Relaxed structures: GaSe

A uniaxial stress strained GaSe along [1-100]. Positive strain is tensile. The atoms and the rest of the lattice relaxed, so that the only stress is the imposed one.

GaSe (R3m), relaxed in rev-vdW-DF2 (Quantum ESPRESSO):
{"group": "R3m", "cell": {"a": 3.787, "c": 24.114}, "sites": [["Ga", "3a", 0, 0, 0.0041], ["Ga", "3a", 0, 0, 0.9026], ["Se", "3a", 0, 0, 0.521], ["Se", "3a", 0, 0, 0.719]]}

GaSe (R3m), +0.8% uniaxial strain along [1-100], relaxed in rev-vdW-DF2 (Quantum ESPRESSO):
{"group": "Cm", "cell": {"a": 6.612, "b": 3.78, "c": 8.311, "beta": 105.22}, "sites": [["Ga", "2a", 0.0033, 0, 0.0128], ["Ga", "2a", 0.4025, 0.5, 0.7075], ["Se", "2a", 0.0224, 0.5, 0.5629], ["Se", "2a", 0.2185, 0.5, 0.1572]]}

GaSe (R3m), +1.6% uniaxial strain along [1-100], relaxed in HSE06+D3 (VASP):
{"group": "Cm", "cell": {"a": 6.615, "b": 3.749, "c": 8.433, "beta": 104.86}, "sites": [["Ga", "2a", 0.0016, 0, 0.0104], ["Ga", "2a", 0.4034, 0.5, 0.7098], ["Se", "2a", 0.026, 0.5, 0.5698], ["Se", "2a", 0.2157, 0.5, 0.1504]]}

GaSe (R3m), +1.6% uniaxial strain along [1-100], relaxed in rev-vdW-DF2 (Quantum ESPRESSO):
{"group": "Cm", "cell": {"a": 6.665, "b": 3.774, "c": 8.292, "beta": 105.24}, "sites": [["Ga", "2a", 0.0026, 0, 0.0132], ["Ga", "2a", 0.4024, 0.5, 0.7071], ["Se", "2a", 0.0237, 0.5, 0.5629], ["Se", "2a", 0.2181, 0.5, 0.1572]]}

GaSe (R3m), +2.4% uniaxial strain along [1-100], relaxed in HSE06+D3 (VASP):
{"group": "Cm", "cell": {"a": 6.667, "b": 3.74, "c": 8.396, "beta": 104.91}, "sites": [["Ga", "2a", 0.0009, 0, 0.0111], ["Ga", "2a", 0.4032, 0.5, 0.7092], ["Se", "2a", 0.0271, 0.5, 0.5691], ["Se", "2a", 0.2156, 0.5, 0.151]]}

GaSe (R3m), +2.4% uniaxial strain along [1-100], relaxed in rev-vdW-DF2 (Quantum ESPRESSO):
{"group": "Cm", "cell": {"a": 6.717, "b": 3.769, "c": 8.275, "beta": 105.25}, "sites": [["Ga", "2a", 0.0018, 0, 0.0136], ["Ga", "2a", 0.4024, 0.5, 0.7067], ["Se", "2a", 0.0251, 0.5, 0.563], ["Se", "2a", 0.2175, 0.5, 0.1571]]}

GaSe (R3m), +2.4% uniaxial strain along [1-100], other dimensions held, relaxed in HSE06+D3 (VASP):
{"group": "Cm", "cell": {"a": 6.667, "b": 3.759, "c": 8.442, "beta": 105.26}, "sites": [["Ga", "2a", 0.0022, 0, 0.0106], ["Ga", "2a", 0.4024, 0.5, 0.7096], ["Se", "2a", 0.0249, 0.5, 0.5706], ["Se", "2a", 0.2173, 0.5, 0.1496]]}

GaSe (R3m), +2.4% uniaxial strain along [1-100], other dimensions held, relaxed in rev-vdW-DF2 (Quantum ESPRESSO):
{"group": "Cm", "cell": {"a": 6.717, "b": 3.787, "c": 8.342, "beta": 105.57}, "sites": [["Ga", "2a", 0.003, 0, 0.0127], ["Ga", "2a", 0.4017, 0.5, 0.7075], ["Se", "2a", 0.023, 0.5, 0.565], ["Se", "2a", 0.2191, 0.5, 0.1551]]}
